Mg2FeNi3O8 (R-3m)

The starting structure is that of ZnFe2O4 (R-3m), with the Fe on one of its sites replaced by Ni, and Zn replaced by Mg.

VASP relaxed the atoms and the lattice in PBE+U, with PBE PAW potentials (O, Mg, Fe_pv, Ni_pv), a 520 eV cutoff, Gaussian smearing of 0.05 eV, U = 5.3 eV on Fe d, U = 6.2 eV on Ni d and 5×5×5 k-points along the computed cell's own vectors. r2SCAN was run once at that geometry, with no U, from the same starting spins. The spins are collinear and spin–orbit coupling is left out, so no moment has an orbital part. An atom's moment is the part within a sphere round it, so the atoms' moments needn't add up to the cell's. In a test, such moments on V to Ni lay typically 0.2 to 0.4 μB from measured ordered moments. In a test, a search of spin orders like the one below ended with antiparallel spins for three in four known antiferromagnets, and with parallel ones for seven in eight ferromagnets.

Computing times, on virtual CPUs of a shared server
Method | k-points | Work | Runs | Total CPU time
PBE+U (VASP) | 5×5×5 | 1 cell of 14 atoms, relaxed | 14 | 13 h
r2SCAN (VASP) | 5×5×5 | 1 cell of 14 atoms, fixed geometry | 1 | 20 min
A total includes any relaxation, mostly from another method's geometry, and further runs for band edges, spin states, other properties or references, whose cells and meshes can differ.

A machine-learned potential finds that the relaxed structure, once disturbed, distorts and gains about 11 meV per atom or more. In a metal, r2SCAN tends to overstate moments. The PBE+U formation energy is against the pure elements, each relaxed by the same method but with no U on Fe or Ni. It includes the fitted corrections of Wang et al. (2021) that the Materials Project uses: −0.687 eV for each O, −2.256 eV for each Fe and −2.541 eV for each Ni. In a test on known compounds, such values lay typically 0.05 eV per atom from measured enthalpies, and over 0.18 in one case of ten. It doesn't show whether the crystal is stable against other compounds.

The crystal is trigonal (R-3m). Its 14-atom cell in POSCAR format:
Mg2FeNi3O8
1.0
2.9757 1.718 4.8394
-2.9757 1.718 4.8394
0 -3.436 4.8394
O Mg Fe Ni
8 2 1 3
Direct
0.7185 0.2624 0.2624
0.2626 0.2626 0.2626
0.2624 0.7185 0.2624
0.7376 0.7376 0.2815
0.7376 0.2815 0.7376
0.7374 0.7374 0.7374
0.2624 0.2624 0.7185
0.2815 0.7376 0.7376
0.8742 0.8742 0.8742
0.1258 0.1258 0.1258
0.5 0.5 0.5
0.5 0.5 0
0 0.5 0.5
0.5 0 0.5

Spin moments in μB, in the same order of atoms:
PBE+U: −0.06 −0.18 −0.06 −0.06 −0.06 −0.18 −0.06 −0.06 0.01 0.01 4.17 1.51 1.51 1.51
r2SCAN: 0.07 −0.02 0.07 0.07 0.07 −0.02 0.07 0.07 0.02 0.02 3.94 1.14 1.14 1.14

Net spin moment of the 14-atom cell: PBE+U gives 8.00 μB, r2SCAN gives 7.99 μB
Formation energy: PBE+U gives −1.711 eV/atom
Volume: PBE+U gives 10.60 Å³ per atom

In PBE+U the state given has parallel spins, and no gap or one of under 0.1 eV. Its spins started with sizes of 5 μB on Fe and 1 μB on Ni. The crystal was first relaxed from a start with parallel spins, and two other patterns of signs were then tried at that geometry. The first state is the one given. The nearest other had antiparallel spins that cancel, and lay 57 meV per atom of Fe or Ni above it. An order that wasn't tried may lie lower. The relaxation kept the symmetry of the atoms and their starting spins. Any distortions of under 0.02 Å were then averaged out.